Relaxed structures: Ti4Fe

In Ti4Fe, every Fe atom was replaced by Ni or Ru. Each began in the structure of Ti4Fe, and the atoms and the lattice relaxed within its symmetry.

Ti4Fe (I4/m), relaxed in PBEsol (VASP):
{"group": "I4/m", "cell": {"a": 7.054, "c": 2.967}, "sites": [["Fe", "2a", 0, 0, 0], ["Ti", "8h", 0.0867, 0.7229, 0.5]]}

Ti4Ni (I4/m), relaxed in PBEsol (VASP):
{"group": "I4/m", "cell": {"a": 7.036, "c": 3.022}, "sites": [["Ni", "2a", 0, 0, 0], ["Ti", "8h", 0.0896, 0.7141, 0.5]]}

Ti4Ru (I4/m), relaxed in PBEsol (VASP):
{"group": "I4/m", "cell": {"a": 7.129, "c": 3.046}, "sites": [["Ru", "2a", 0, 0, 0], ["Ti", "8h", 0.0897, 0.7164, 0.5]]}
